Crystal record: Ba2Cu2STeF2 (P4mm)

The starting structure is a calculated one from the Open Quantum Materials Database.

We optimised the atoms and lattice with plane-wave HSE06 in VASP, keeping the symmetry. For comparison we relaxed it with r2SCAN (VASP) and the machine-learned potential PET-MAD-S 1.6.

Computing times, on virtual CPUs of a shared Intel Xeon server
Method | k-points | One run
HSE06 (VASP) | 4×4×2 | 5.9 min on 12 CPUs
r2SCAN (VASP) | 6×6×3 | 3.9 min on 2 CPUs
revTPSS (VASP) | 6×6×3 | 15 min on 1 CPU
MN15 (VASP) | 4×4×2 | 5.6 min on 8 CPUs
PET-MAD-S 1.6 | n/a | under 1 s on 1 CPU
One run is the wall time to compute the 8-atom cell from scratch, at fixed geometry with those k-points, plus any analysis of its bands, orbitals and charges, which differs between methods. Semilocal runs correct the energies, forces and stresses of HSE06 (VASP) for a coarse k-mesh, and a single run's time leaves them out.

A machine-learned potential finds that this structure, once disturbed, distorts and gains at least 14 meV per atom. Spin-orbit coupling is left out of the properties listed below, though the crystal holds Te. The formation energy's elemental references include the S8 molecule. The HSE06 k-mesh is coarse, which can put its gap about 0.05 eV off.

data_Ba2Cu2STeF2
_symmetry_space_group_name_H-M 'P4mm'
_symmetry_Int_Tables_number 99
_cell_length_a 4.26
_cell_length_b 4.26
_cell_length_c 9.357
_cell_angle_alpha 90
_cell_angle_beta 90
_cell_angle_gamma 90
loop_
_atom_site_label
_atom_site_fract_x
_atom_site_fract_y
_atom_site_fract_z
F1 0 0.5 0.1709
S1 0.5 0.5 0.8391
Cu1 0 0.5 0.7028
Te1 0 0 0.5316
Ba1 0 0 0.0031
Ba2 0.5 0.5 0.335

Property | Method and value
Band gap (eV) | HSE06 gives 2.38, r2SCAN gives 1.55
Formation energy (eV/atom) | HSE06 gives −2.177, r2SCAN gives −2.209, PET-MAD-S 1.6 gives −2.230
Volume per atom (Å³) | HSE06 gives 21.22, r2SCAN gives 21.03, PET-MAD-S 1.6 gives 20.99
Bulk modulus (GPa) | PET-MAD-S 1.6 gives 57

In HSE06 the gap is direct; the valence edge is mainly Te p and Cu d. MN15 typically makes a semiconductor's gap 1.1 eV too wide. The hybrid MN15 in the program VASP disagrees on the band gap, giving 3.96 eV.

At 0 K, PET-MAD-S 1.6 finds no imaginary vibration in a supercell of 32 atoms.